Computed properties of Fe3CoPd2Ni6 (P4mm)

The starting structure is that of Ni3Fe (Pm-3m), with 1/9 of the Ni replaced by Co and 2/9 of the Ni replaced by Pd in one ordered arrangement.

The geometry is from r2SCAN (our DFT code, 500 eV cutoff) under symmetry constraints. Values from the hybrid HSE06 (our DFT code) and PBEsol (our DFT code) follow a separate relaxation.

Computing times, on virtual CPUs of a shared AMD EPYC server
Method | k-points | One run
r2SCAN (our DFT code) | 8×8×3 | 3.2 min on 1 CPU
PBEsol (our DFT code) | 8×8×3 | 2.2 min on 1 CPU
OFR2 (VASP) | 8×8×3 | not given
r2SCAN+rVV10 (our DFT code) | 8×8×3 | 80 s on 2 CPUs
HSE06 (our DFT code) | 8×8×3 | 2.5 min on 16 CPUs
HISS (our DFT code) | 8×8×3 | 5.3 min on 16 CPUs
PBEsol+DMFT (w2dynamics) | 10×10×4 | not given
One run is the wall time to compute the 12-atom cell from scratch, at fixed geometry with those k-points, plus any analysis of its bands, orbitals and charges, which differs between methods. DMFT's k-points and times are for primitive cells, which can have fewer atoms, and one run covers its bands and all the iterations of its loop.

r2SCAN tends to overstate a metal's moments. HSE06 tends to make a metal's bands too wide and its moments too large, so a GGA is often nearer to measurement. The density of states is a broadened average over interpolated bands, and can be 20% or more from the value at the Fermi level itself. Bulk Fe3CoPd2Ni6 was computed with parallel spins. At its relaxed geometry under PBEsol, the lower of two antiparallel starts ends about 20 meV per magnetic atom higher, and no other order was tried.

The crystal is tetragonal (P4mm). Its primitive cell in POSCAR format:
Fe3CoPd2Ni6
1.0
3.6282 0 0
0 3.6282 0
0 0 10.6677
Fe Co Ni Pd
3 1 6 2
Direct
0 0 0.0155
0 0 0.3331
0 0 0.6505
0.5 0.5 0.6536
0.5 0.5 0.0166
0.5 0 0.1741
0 0.5 0.1741
0.5 0.5 0.3312
0.5 0 0.4909
0 0.5 0.4909
0.5 0 0.8347
0 0.5 0.8347

At 0 K, PBEsol finds no imaginary vibration at the zone centre.

Property | r2SCAN | HSE06 | PBEsol
Formation energy (eV/atom) | −0.088 | −0.254 | −0.035
Spin moment per atom (μB) | 1.35 | 1.47 | 1.23
Volume per atom (Å³) | 11.70 | 12.13 | 11.41
Bulk modulus (GPa) | 203 | n/a | 216
Density of states within 0.4 eV of E_F (states/eV per atom) | 0.62 | 0.28 | 0.85

It has no band gap in r2SCAN. It has none in HSE06 or HISS either. Dynamical mean-field theory (PBEsol+DMFT in w2dynamics; U = 7.3 eV and J = 0.88 eV on Co d; U = 6.6 eV and J = 0.82 eV on Fe d; U = 8.5 eV and J = 0.93 eV on Ni d; U = 5.1 eV and J = 0.7 eV on Pd d) describes the paramagnet at 600 K. Such results depend on U and J. The paramagnet is a bad metal, in which d electrons of Fe scatter too strongly to form quasiparticles, so it has no mass enhancement. It has unscreened d moments of up to 2.7 μB.